Relaxed structures: GeSiN2O

In GeSiN2O, a fraction x of the Si atoms was replaced by Hf. Every composition used one cell of 10 atoms with 2 of these sites, and the atoms and the lattice relaxed.

Ge2HfSiN4O2 (P1), relaxed in PBEsol (VASP):
10
Lattice="-2.9263 -4.8557 -0.0744 -2.9336 4.8606 0.0242 -0.0446 -0.0535 -5.1744" pbc="T T T"
N -2.083 -2.858 -4.57
N -2.33 2.837 -4.588
O -1.415 -0.276 -3.98
Hf -3.913 -3.266 -3.78
Si -3.845 3.041 -3.796
N -3.566 2.637 -2.117
N -3.626 -2.646 -1.882
O -4.721 0.085 -1.696
Ge -1.972 -3.078 -1.198
Ge -2.074 3.252 -1.177

GeHfN2O (Cm), relaxed in PBEsol (VASP):
{"group": "Cm", "cell": {"a": 5.606, "b": 10.229, "c": 5.462, "beta": 99.14}, "sites": [["Ge", "4b", 0.1882, 0.1667, 0.2269], ["Hf", "4b", 0.2875, 0.3235, 0.6927], ["N", "4b", 0.1246, 0.1978, 0.9012], ["N", "4b", 0.473, 0.2412, 0.4012], ["O", "2a", 0.1571, 0, 0.3206], ["O", "2a", 0.1961, 0.5, 0.7499]]}
